Relaxed structures: Hf5CN4

Films of Hf5CN4 with (001) faces were cut to different thicknesses. Each has the bulk's composition, and bare surfaces. The in-plane lattice was held at the bulk's, and all atoms relaxed.

The (001) surface of Hf5CN4 (I4/m), 4.6 Å film, relaxed in PBE (VASP):
20
Lattice="7.2095 0 0 0 7.2095 0 0 0 15.2781" pbc="T T F"
C 0 0 6.428
N 2.88 1.451 6.511
N 5.759 2.88 6.511
N 1.451 4.329 6.511
N 4.329 5.759 6.511
Hf 5.061 0.713 6.571
Hf 0.713 2.148 6.571
Hf 3.605 3.605 6.589
Hf 6.497 5.061 6.571
Hf 2.148 6.497 6.571
Hf 0 0 8.689
Hf 2.892 1.457 8.707
Hf 5.753 2.892 8.707
Hf 1.457 4.318 8.707
Hf 4.318 5.753 8.707
N 5.055 0.724 8.768
N 0.724 2.154 8.768
C 3.605 3.605 8.85
N 6.485 5.055 8.768
N 2.154 6.485 8.768

The (001) surface of Hf5CN4 (I4/m), 6.8 Å film, relaxed in PBE (VASP):
30
Lattice="7.2095 0 0 0 7.2095 0 0 0 17.5561" pbc="T T F"
C 0 0 6.392
N 2.885 1.455 6.435
N 5.755 2.885 6.435
N 1.455 4.324 6.435
N 4.324 5.755 6.435
Hf 5.059 0.711 6.629
Hf 0.711 2.151 6.629
Hf 3.605 3.605 6.606
Hf 6.499 5.059 6.629
Hf 2.151 6.499 6.629
Hf 0 0 8.778
N 5.047 0.722 8.778
Hf 2.883 1.447 8.778
N 0.722 2.163 8.778
Hf 5.762 2.883 8.778
C 3.605 3.605 8.778
Hf 1.447 4.327 8.778
N 6.487 5.047 8.778
Hf 4.327 5.762 8.778
N 2.163 6.487 8.778
Hf 5.059 0.711 10.927
Hf 0.711 2.151 10.927
Hf 3.605 3.605 10.95
Hf 6.499 5.059 10.927
Hf 2.151 6.499 10.927
N 2.885 1.455 11.121
N 5.755 2.885 11.121
N 1.455 4.324 11.121
N 4.324 5.755 11.121
C 0 0 11.164

The (001) surface of Hf5CN4 (I4/m), 9.1 Å film, relaxed in PBE (VASP):
40
Lattice="7.2095 0 0 0 7.2095 0 0 0 19.8342" pbc="T T F"
C 0 0 6.411
N 2.884 1.447 6.487
N 5.763 2.884 6.487
N 1.447 4.326 6.487
N 4.326 5.763 6.487
Hf 5.06 0.711 6.616
Hf 0.711 2.15 6.616
Hf 3.605 3.605 6.611
Hf 6.498 5.06 6.616
Hf 2.15 6.498 6.616
N 5.046 0.72 8.698
N 0.72 2.164 8.698
C 3.605 3.605 8.724
N 6.49 5.046 8.698
N 2.164 6.49 8.698
Hf 0 0 8.827
Hf 2.887 1.455 8.848
Hf 5.754 2.887 8.848
Hf 1.455 4.323 8.848
Hf 4.323 5.754 8.848
Hf 5.06 0.718 10.987
Hf 0.718 2.149 10.987
Hf 3.605 3.605 11.007
Hf 6.492 5.06 10.987
Hf 2.149 6.492 10.987
C 0 0 11.11
N 2.885 1.441 11.136
N 5.769 2.885 11.136
N 1.441 4.324 11.136
N 4.324 5.769 11.136
Hf 0 0 13.223
Hf 2.893 1.455 13.219
Hf 5.754 2.893 13.219
Hf 1.455 4.316 13.219
Hf 4.316 5.754 13.219
N 5.051 0.721 13.347
N 0.721 2.158 13.347
N 6.489 5.051 13.347
N 2.158 6.489 13.347
C 3.605 3.605 13.423
